Relaxed structures: Y4Zr3O12

In Y4Zr3O12, one O atom in 24 (site 1 of 6) was replaced by H, P or S. All runs used one cell of 38 atoms, in which the atoms and the lattice relaxed.

Y4Zr3O12 (P-1), relaxed in HSE06:
{"group": "P-1", "cell": {"a": 6.298, "b": 6.353, "c": 6.544, "alpha": 99.92, "beta": 98.44, "gamma": 99.63}, "sites": [["O", "2i", 0.0215, 0.6794, 0.8803], ["O", "2i", 0.0789, 0.9113, 0.3038], ["O", "2i", 0.1713, 0.4303, 0.5752], ["O", "2i", 0.3135, 0.066, 0.9404], ["O", "2i", 0.4106, 0.8113, 0.5657], ["O", "2i", 0.4135, 0.5846, 0.1797], ["Y", "2i", 0.3029, 0.1344, 0.6098], ["Y", "2i", 0.3869, 0.6999, 0.8662], ["Zr", "1a", 0, 0, 0], ["Zr", "2i", 0.1519, 0.6023, 0.3312]]}

Y4Zr3O12 (P-1), relaxed in revPBE0:
{"group": "P-1", "cell": {"a": 6.322, "b": 6.377, "c": 6.578, "alpha": 99.96, "beta": 98.4, "gamma": 99.62}, "sites": [["O", "2i", 0.0207, 0.6799, 0.8784], ["O", "2i", 0.0795, 0.9104, 0.3032], ["O", "2i", 0.1714, 0.43, 0.5752], ["O", "2i", 0.3131, 0.0663, 0.9405], ["O", "2i", 0.4106, 0.8112, 0.5662], ["O", "2i", 0.4129, 0.5851, 0.1798], ["Y", "2i", 0.3029, 0.1342, 0.6097], ["Y", "2i", 0.3868, 0.7001, 0.8663], ["Zr", "1a", 0, 0, 0], ["Zr", "2i", 0.1524, 0.6018, 0.3319]]}

H substituting for O (site 1 of 6) in Y4Zr3O12 (P-1), 1 in 24, spin-polarized, relaxed in HSE06:
38
Lattice="5.2462 6.2597 -0.0236 2.0333 -4.9481 -6.3191 -5.3408 1.3154 -6.333" pbc="T T T"
O -1.51 -0.231 -11.545
O 2.201 1.666 -10.735
Y -0.205 1.26 -10.205
O 0.902 -0.635 -10.022
O -0.246 -3.017 -9.913
O -2.102 0.695 -9.092
O -3.314 -1.64 -8.905
Y 3.085 2.688 -8.826
Zr 0.979 -1.986 -8.454
Zr -0.153 4.231 -8.494
O 0.65 2.264 -8.274
O -0.831 -2.093 -7.469
Y -2.368 -0.383 -7.152
Y 3.872 -0.377 -7.201
O 1.567 -0.508 -7.124
O -3.391 1.699 -6.769
H 0.617 5.587 -6.83
O 2.931 1.829 -6.73
Zr 0.978 1.334 -6.346
O -0.977 0.831 -5.919
O 5.288 0.818 -5.936
O 1.45 -3.111 -5.563
O 0.363 3.185 -5.625
Y -1.936 2.985 -5.501
Y 4.408 3.022 -5.519
O 2.805 4.737 -5.207
O 1.295 0.346 -4.418
Zr 0.97 4.676 -4.285
Zr 2.036 -1.619 -4.228
Y -1.178 -0.041 -3.799
O 5.183 4.307 -3.702
O 4.062 1.936 -3.588
O 2.127 5.685 -2.776
O 1.059 3.277 -2.734
Y 2.113 1.341 -2.489
O -0.267 1.053 -1.958
O 3.433 2.82 -1.135
Zr 5.217 6.23 -0.053

H substituting for O (site 1 of 6) in Y4Zr3O12 (P-1), 1 in 24, spin-polarized, relaxed in PBEsol:
38
Lattice="5.2304 6.2405 -0.0134 2.0283 -4.9441 -6.2957 -5.3269 1.303 -6.3004" pbc="T T T"
O -1.5 -0.251 -11.489
O 2.186 1.668 -10.675
Y -0.207 1.242 -10.161
O 0.899 -0.649 -9.987
O -0.248 -3.027 -9.867
O -2.087 0.685 -9.044
O -3.301 -1.645 -8.853
Y 3.076 2.668 -8.769
Zr 0.978 -2.002 -8.418
Zr -0.149 4.196 -8.434
O 0.662 2.227 -8.241
O -0.837 -2.096 -7.435
Y 3.85 -0.396 -7.173
O 1.563 -0.531 -7.072
Y -2.372 -0.396 -7.113
H 0.616 5.56 -6.76
O -3.375 1.686 -6.728
O 2.932 1.804 -6.691
Zr 0.972 1.319 -6.316
O -0.984 0.821 -5.882
O 5.274 0.8 -5.922
O 0.35 3.185 -5.632
O 1.451 -3.107 -5.548
Y -1.928 2.974 -5.47
Y 4.401 3.005 -5.487
O 2.813 4.701 -5.172
O 1.277 0.348 -4.382
Zr 0.962 4.672 -4.275
Zr 2.03 -1.608 -4.2
Y -1.172 -0.051 -3.784
O 5.165 4.278 -3.681
O 4.045 1.915 -3.568
O 2.119 5.667 -2.761
O 1.052 3.262 -2.726
Y 2.109 1.335 -2.471
O -0.264 1.032 -1.944
O 3.404 2.815 -1.129
Zr 5.206 6.225 -0.031

H substituting for O (site 1 of 6) in Y4Zr3O12 (P-1), 1 in 24, spin-polarized, relaxed in r2SCAN:
38
Lattice="5.2638 6.2756 -0.0248 2.04 -4.9595 -6.3309 -5.3559 1.3176 -6.3433" pbc="T T T"
O -1.509 -0.236 -11.566
O 2.211 1.676 -10.759
Y -0.204 1.265 -10.219
O 0.905 -0.634 -10.034
O -0.251 -3.025 -9.932
O -2.102 0.698 -9.106
O -3.32 -1.644 -8.927
Y 3.095 2.695 -8.843
Zr 0.984 -1.995 -8.463
Zr -0.152 4.251 -8.505
O 0.659 2.265 -8.29
O -0.836 -2.097 -7.482
Y -2.375 -0.387 -7.167
Y 3.886 -0.38 -7.215
O 1.577 -0.52 -7.12
O -3.4 1.703 -6.776
H 0.628 5.601 -6.841
O 2.944 1.832 -6.742
Zr 0.982 1.338 -6.359
O -0.98 0.83 -5.932
O 5.304 0.819 -5.948
O 1.454 -3.116 -5.587
O 0.36 3.195 -5.639
Y -1.943 2.993 -5.508
Y 4.422 3.029 -5.53
O 2.819 4.743 -5.218
O 1.297 0.354 -4.421
Zr 0.976 4.687 -4.295
Zr 2.044 -1.618 -4.243
Y -1.18 -0.041 -3.809
O 5.201 4.321 -3.715
O 4.07 1.943 -3.596
O 2.14 5.7 -2.78
O 1.065 3.284 -2.741
Y 2.123 1.346 -2.492
O -0.266 1.047 -1.965
O 3.438 2.829 -1.135
Zr 5.233 6.246 -0.055

H substituting for O (site 1 of 6) in Y4Zr3O12 (P-1), 1 in 24, spin-polarized, relaxed in revPBE0:
38
Lattice="5.2665 6.286 -0.0263 2.0397 -4.965 -6.3489 -5.3614 1.3235 -6.3669" pbc="T T T"
O -1.522 -0.226 -11.604
O 2.214 1.669 -10.79
Y -0.208 1.268 -10.258
O 0.903 -0.633 -10.073
O -0.25 -3.023 -9.967
O -2.111 0.7 -9.137
O -3.328 -1.647 -8.951
Y 3.098 2.702 -8.873
Zr 0.98 -1.987 -8.499
Zr -0.156 4.25 -8.546
O 0.646 2.281 -8.315
O -0.832 -2.099 -7.507
O 1.569 -0.498 -7.173
Y -2.378 -0.379 -7.189
Y 3.886 -0.373 -7.235
H 0.612 5.623 -6.89
O -3.406 1.711 -6.807
O 2.939 1.843 -6.765
Zr 0.982 1.343 -6.379
O -0.978 0.837 -5.952
O 5.309 0.822 -5.963
O 1.451 -3.12 -5.581
O 0.37 3.196 -5.644
Y -1.941 2.999 -5.531
Y 4.425 3.038 -5.549
O 2.81 4.765 -5.236
O 1.305 0.344 -4.446
Zr 0.977 4.692 -4.301
Zr 2.044 -1.628 -4.245
Y -1.184 -0.037 -3.817
O 5.2 4.331 -3.714
O 4.078 1.947 -3.609
O 2.139 5.709 -2.787
O 1.067 3.292 -2.749
Y 2.118 1.345 -2.503
O -0.271 1.067 -1.971
O 3.453 2.831 -1.141
Zr 5.238 6.254 -0.055

P substituting for O (site 1 of 6) in Y4Zr3O12 (P-1), 1 in 24, spin-polarized, relaxed in HSE06 (doubtful: the result may have an error that comes from the set-up or the analysis):
38
Lattice="5.1618 6.3443 0.0865 2.0222 -5.144 -6.4491 -5.343 1.2955 -6.4176" pbc="T T T"
O -1.489 -0.356 -11.694
O 2.112 1.775 -10.758
Y -0.25 1.128 -10.374
O -0.164 -3.186 -10.069
O 0.889 -0.749 -10.063
O -3.279 -1.819 -9.222
O -2.186 0.607 -9.222
Y 3.062 2.618 -8.906
Zr -0.166 4.03 -8.788
Zr 0.997 -2.149 -8.527
O 0.554 2.14 -8.332
O -0.865 -2.176 -7.627
Y -2.376 -0.465 -7.298
Y 3.864 -0.495 -7.278
O 1.585 -0.646 -7.138
O -3.397 1.739 -6.796
O 2.873 1.767 -6.842
P 0.004 5.34 -6.675
Zr 0.96 1.225 -6.384
Zr 2.002 -4.904 -6.303
O -1.024 0.761 -6.048
O 5.187 0.865 -5.976
O 1.354 -3.092 -5.736
Y 4.221 3.02 -5.565
Y -1.826 3.01 -5.544
O 0.485 2.84 -5.236
O 2.722 4.787 -5.196
O 1.217 0.23 -4.441
Zr 2.012 -1.669 -4.323
Zr 0.922 4.678 -4.211
Y -1.155 -0.06 -3.909
O 3.92 1.81 -3.708
O 5.063 4.298 -3.72
O 2.066 5.747 -2.755
O 1.038 3.311 -2.593
Y 2.039 1.306 -2.5
O -0.289 1.007 -1.919
O 3.4 2.756 -1.206

P substituting for O (site 1 of 6) in Y4Zr3O12 (P-1), 1 in 24, spin-polarized, relaxed in PBEsol (doubtful: the result may have an error that comes from the set-up or the analysis):
38
Lattice="5.1392 6.3195 0.0855 2.0217 -5.1302 -6.415 -5.3211 1.292 -6.3772" pbc="T T T"
O -1.455 -0.378 -11.63
O 2.121 1.742 -10.702
Y -0.242 1.114 -10.309
O -0.153 -3.183 -10.004
O 0.885 -0.757 -9.973
O -3.255 -1.804 -9.183
O -2.173 0.607 -9.18
Y 3.059 2.611 -8.853
Zr -0.151 4.016 -8.751
Zr 1.008 -2.164 -8.445
O 0.574 2.124 -8.3
O -0.875 -2.16 -7.582
Y -2.397 -0.469 -7.261
Y 3.867 -0.493 -7.23
O 1.605 -0.665 -7.037
O -3.371 1.728 -6.76
O 2.874 1.754 -6.813
P -0.044 5.302 -6.625
Zr 0.956 1.219 -6.35
Zr 2.001 -4.9 -6.278
O -1.029 0.759 -6.02
O 5.154 0.871 -5.921
O 1.343 -3.072 -5.764
Y -1.808 3.008 -5.497
Y 4.204 3.011 -5.536
O 0.488 2.833 -5.197
O 2.711 4.769 -5.167
O 1.204 0.246 -4.403
Zr 2.006 -1.649 -4.334
Zr 0.911 4.675 -4.175
Y -1.149 -0.059 -3.896
O 3.893 1.799 -3.685
O 5.047 4.278 -3.731
O 2.066 5.733 -2.731
O 1.04 3.3 -2.557
Y 2.031 1.296 -2.487
O -0.283 0.975 -1.92
O 3.393 2.76 -1.199

P substituting for O (site 1 of 6) in Y4Zr3O12 (P-1), 1 in 24, spin-polarized, relaxed in r2SCAN (doubtful: the result may have an error that comes from the set-up or the analysis):
38
Lattice="5.1803 6.3632 0.0894 2.0253 -5.1588 -6.462 -5.3582 1.2933 -6.4277" pbc="T T T"
O -1.484 -0.374 -11.716
O 2.118 1.779 -10.769
Y -0.25 1.126 -10.384
O -0.171 -3.198 -10.087
O 0.888 -0.754 -10.069
O -3.289 -1.828 -9.248
O -2.188 0.604 -9.242
Y 3.073 2.628 -8.917
Zr -0.168 4.04 -8.802
Zr 1.001 -2.163 -8.528
O 0.557 2.141 -8.346
O -0.875 -2.179 -7.64
Y -2.386 -0.466 -7.315
Y 3.881 -0.502 -7.288
O 1.597 -0.657 -7.128
O 2.885 1.772 -6.851
O -3.401 1.739 -6.806
P 0.015 5.349 -6.686
Zr 0.964 1.226 -6.393
Zr 2.009 -4.923 -6.314
O -1.029 0.76 -6.06
O 5.203 0.862 -5.984
O 1.35 -3.094 -5.775
Y -1.831 3.017 -5.55
Y 4.232 3.031 -5.573
O 0.488 2.841 -5.23
O 2.73 4.797 -5.204
O 1.219 0.232 -4.444
Zr 2.017 -1.672 -4.347
Zr 0.928 4.691 -4.21
Y -1.157 -0.06 -3.916
O 3.925 1.815 -3.717
O 5.077 4.31 -3.736
O 2.08 5.764 -2.753
O 1.044 3.32 -2.588
Y 2.043 1.309 -2.508
O -0.29 0.998 -1.93
O 3.399 2.765 -1.212

P substituting for O (site 1 of 6) in Y4Zr3O12 (P-1), 1 in 24, spin-polarized, relaxed in revPBE0 (doubtful: the result may have an error that comes from the set-up or the analysis):
38
Lattice="5.1859 6.3727 0.0881 2.0267 -5.1642 -6.4792 -5.3683 1.3004 -6.4515" pbc="T T T"
O -1.51 -0.348 -11.75
O 2.112 1.795 -10.806
Y -0.257 1.137 -10.428
O -0.171 -3.197 -10.124
O 0.889 -0.748 -10.127
O -3.3 -1.829 -9.259
O -2.199 0.609 -9.262
Y 3.071 2.631 -8.949
Zr -0.175 4.049 -8.824
Zr 0.995 -2.152 -8.584
O 0.544 2.153 -8.366
O -0.865 -2.188 -7.665
Y -2.378 -0.466 -7.332
Y 3.869 -0.497 -7.316
O 1.581 -0.641 -7.196
O 2.88 1.778 -6.872
O -3.416 1.75 -6.826
P 0.024 5.372 -6.712
Zr 0.962 1.231 -6.416
Zr 2.009 -4.922 -6.325
O -1.027 0.76 -6.076
O 5.214 0.862 -6.014
O 1.361 -3.111 -5.738
Y -1.835 3.02 -5.578
Y 4.243 3.032 -5.59
O 0.484 2.851 -5.269
O 2.733 4.805 -5.222
O 1.225 0.225 -4.466
Zr 2.019 -1.679 -4.328
Zr 0.929 4.695 -4.238
Y -1.161 -0.061 -3.926
O 3.94 1.821 -3.726
O 5.081 4.32 -3.724
O 2.071 5.77 -2.772
O 1.041 3.324 -2.617
Y 2.047 1.313 -2.508
O -0.293 1.022 -1.925
O 3.409 2.765 -1.212

S substituting for O (site 1 of 6) in Y4Zr3O12 (P-1), 1 in 24, relaxed in HSE06:
38
Lattice="5.1996 6.3441 0.1044 1.9951 -5.1275 -6.4371 -5.3749 1.2719 -6.4232" pbc="T T T"
O -1.551 -0.36 -11.677
O 2.085 1.731 -10.728
Y -0.285 1.127 -10.361
O -0.217 -3.182 -10.064
O 0.856 -0.748 -10.116
O -3.333 -1.843 -9.188
O -2.217 0.595 -9.201
Y 3.042 2.615 -8.874
Zr -0.251 4.024 -8.701
Zr 0.959 -2.134 -8.565
O 0.518 2.142 -8.306
O -0.881 -2.196 -7.62
Y -2.373 -0.476 -7.272
Y 3.826 -0.51 -7.27
O 1.541 -0.639 -7.18
O -3.427 1.752 -6.772
O 2.869 1.759 -6.803
S 0.23 5.404 -6.691
Zr 0.942 1.227 -6.369
Zr 1.981 -4.896 -6.288
O -1.041 0.763 -6.02
O 5.221 0.824 -5.992
O 1.344 -3.113 -5.662
Y -1.871 2.999 -5.561
Y 4.248 3.013 -5.538
O 0.451 2.897 -5.315
O 2.788 4.756 -5.144
O 1.205 0.231 -4.438
Zr 2.001 -1.679 -4.26
Zr 0.94 4.699 -4.236
Y -1.172 -0.069 -3.901
O 3.962 1.82 -3.687
O 5.083 4.306 -3.624
O 2.075 5.734 -2.747
O 1.025 3.307 -2.645
Y 2.037 1.311 -2.477
O -0.293 1.005 -1.906
O 3.342 2.715 -1.225

S substituting for O (site 1 of 6) in Y4Zr3O12 (P-1), 1 in 24, relaxed in PBEsol:
38
Lattice="5.1799 6.3217 0.1061 1.9892 -5.1129 -6.4135 -5.3536 1.2645 -6.3948" pbc="T T T"
O -1.527 -0.377 -11.63
O 2.08 1.717 -10.678
Y -0.282 1.117 -10.318
O 0.849 -0.755 -10.068
O -0.22 -3.177 -10.025
O -2.198 0.593 -9.168
O -3.318 -1.828 -9.14
Y 3.034 2.607 -8.828
Zr -0.249 4.005 -8.667
Zr 0.959 -2.142 -8.521
O 0.532 2.124 -8.283
O -0.889 -2.187 -7.588
Y -2.381 -0.479 -7.245
Y 3.815 -0.517 -7.239
O 1.546 -0.656 -7.122
O -3.4 1.732 -6.751
O 2.872 1.745 -6.777
S 0.213 5.369 -6.65
Zr 1.979 -4.885 -6.267
Zr 0.94 1.218 -6.344
O -1.045 0.762 -5.997
O 5.196 0.818 -5.963
O 1.336 -3.093 -5.668
Y -1.851 2.995 -5.534
Y 4.237 3.005 -5.513
O 0.455 2.887 -5.286
O 2.782 4.74 -5.124
O 1.193 0.237 -4.409
Zr 1.995 -1.667 -4.254
Zr 0.935 4.696 -4.208
Y -1.166 -0.067 -3.892
O 3.934 1.808 -3.675
O 5.062 4.284 -3.628
O 2.076 5.72 -2.727
O 1.026 3.296 -2.625
Y 2.028 1.303 -2.466
O -0.289 0.983 -1.909
O 3.319 2.711 -1.219

S substituting for O (site 1 of 6) in Y4Zr3O12 (P-1), 1 in 24, relaxed in r2SCAN:
38
Lattice="5.215 6.3608 0.1057 2.0004 -5.1416 -6.4513 -5.3883 1.272 -6.4342" pbc="T T T"
O -1.544 -0.374 -11.7
O 2.091 1.737 -10.744
Y -0.283 1.126 -10.375
O -0.222 -3.193 -10.085
O 0.858 -0.753 -10.127
O -3.339 -1.848 -9.211
O -2.216 0.594 -9.221
Y 3.053 2.623 -8.889
Zr -0.254 4.034 -8.718
Zr 0.963 -2.145 -8.573
O 0.523 2.143 -8.325
O -0.887 -2.199 -7.634
Y -2.382 -0.478 -7.289
Y 3.844 -0.516 -7.283
O 1.553 -0.649 -7.178
O -3.431 1.752 -6.784
O 2.881 1.764 -6.815
S 0.229 5.413 -6.705
Zr 0.947 1.228 -6.38
Zr 1.987 -4.911 -6.302
O -1.045 0.763 -6.033
O 5.233 0.826 -6.001
O 1.345 -3.113 -5.696
Y -1.875 3.007 -5.568
Y 4.26 3.022 -5.548
O 0.454 2.9 -5.315
O 2.796 4.766 -5.154
O 1.208 0.233 -4.442
Zr 2.009 -1.683 -4.28
Zr 0.946 4.71 -4.238
Y -1.173 -0.069 -3.908
O 3.965 1.824 -3.696
O 5.096 4.314 -3.641
O 2.087 5.749 -2.746
O 1.032 3.314 -2.645
Y 2.041 1.313 -2.485
O -0.294 0.997 -1.917
O 3.346 2.724 -1.228

S substituting for O (site 1 of 6) in Y4Zr3O12 (P-1), 1 in 24, relaxed in revPBE0:
38
Lattice="5.2211 6.3706 0.1049 2.0024 -5.1482 -6.4653 -5.3983 1.2783 -6.4534" pbc="T T T"
O -1.567 -0.353 -11.729
O 2.092 1.742 -10.778
Y -0.29 1.134 -10.409
O 0.858 -0.749 -10.168
O -0.219 -3.194 -10.112
O -3.345 -1.853 -9.23
O -2.229 0.598 -9.238
Y 3.054 2.625 -8.916
Zr -0.255 4.043 -8.738
Zr 0.961 -2.138 -8.611
O 0.513 2.155 -8.34
O -0.88 -2.207 -7.654
Y -2.379 -0.481 -7.304
Y 3.835 -0.509 -7.304
O 1.542 -0.636 -7.227
O -3.447 1.769 -6.799
O 2.876 1.769 -6.833
S 0.24 5.433 -6.726
Zr 0.944 1.234 -6.398
Zr 1.988 -4.914 -6.312
O -1.045 0.763 -6.048
O 5.244 0.827 -6.021
O 1.351 -3.132 -5.673
Y -1.882 3.009 -5.588
Y 4.267 3.023 -5.562
O 0.449 2.908 -5.344
O 2.797 4.771 -5.167
O 1.213 0.228 -4.461
Zr 2.009 -1.688 -4.271
Zr 0.944 4.715 -4.26
Y -1.178 -0.07 -3.917
O 3.983 1.83 -3.702
O 5.104 4.327 -3.63
O 2.08 5.756 -2.761
O 1.029 3.32 -2.665
Y 2.046 1.318 -2.485
O -0.296 1.017 -1.912
O 3.359 2.725 -1.229
